Relaxed structures: Pb2STe

In Pb2STe, every Pb atom was replaced by Sr or Ba. Each began in the structure of Pb2STe, and the atoms and the lattice relaxed within its symmetry.

Pb2STe (R-3m), relaxed in PBEsol (our DFT code):
{"group": "R-3m", "cell": {"a": 4.363, "c": 21.341}, "sites": [["Pb", "6c", 0, 0, 0.2412], ["S", "3b", 0, 0, 0.5], ["Te", "3a", 0, 0, 0]]}

Pb2STe (R-3m), relaxed in rMS-RPBEl (VASP):
{"group": "R-3m", "cell": {"a": 4.425, "c": 21.699}, "sites": [["Pb", "6c", 0, 0, 0.242], ["S", "3b", 0, 0, 0.5], ["Te", "3a", 0, 0, 0]]}

Sr2STe (R-3m), relaxed in PBEsol (our DFT code):
{"group": "R-3m", "cell": {"a": 4.428, "c": 21.926}, "sites": [["S", "3b", 0, 0, 0.5], ["Sr", "6c", 0, 0, 0.242], ["Te", "3a", 0, 0, 0]]}

Sr2STe (R-3m), relaxed in rMS-RPBEl (VASP):
{"group": "R-3m", "cell": {"a": 4.55, "c": 22.524}, "sites": [["S", "3b", 0, 0, 0.5], ["Sr", "6c", 0, 0, 0.2424], ["Te", "3a", 0, 0, 0]]}

Ba2STe (R-3m), relaxed in PBEsol (our DFT code):
{"group": "R-3m", "cell": {"a": 4.673, "c": 23.116}, "sites": [["Ba", "6c", 0, 0, 0.2423], ["S", "3b", 0, 0, 0.5], ["Te", "3a", 0, 0, 0]]}

Ba2STe (R-3m), relaxed in rMS-RPBEl (VASP):
{"group": "R-3m", "cell": {"a": 4.792, "c": 23.698}, "sites": [["Ba", "6c", 0, 0, 0.2427], ["S", "3b", 0, 0, 0.5], ["Te", "3a", 0, 0, 0]]}

Ba2STe (R-3m), held on the lattice of Pb2STe, relaxed in PBEsol (our DFT code):
{"group": "R-3m", "cell": {"a": 4.363, "c": 21.341}, "sites": [["Ba", "6c", 0, 0, 0.2411], ["S", "3b", 0, 0, 0.5], ["Te", "3a", 0, 0, 0]]}

Ba2STe (R-3m), held on the lattice of Pb2STe, relaxed in r2SCAN (our DFT code):
{"group": "R-3m", "cell": {"a": 4.422, "c": 21.619}, "sites": [["Ba", "6c", 0, 0, 0.2413], ["S", "3b", 0, 0, 0.5], ["Te", "3a", 0, 0, 0]]}

Ba2STe (R-3m), held on the lattice of Pb2STe, relaxed in rMS-RPBEl (VASP):
{"group": "R-3m", "cell": {"a": 4.425, "c": 21.698}, "sites": [["Ba", "6c", 0, 0, 0.2415], ["S", "3b", 0, 0, 0.5], ["Te", "3a", 0, 0, 0]]}
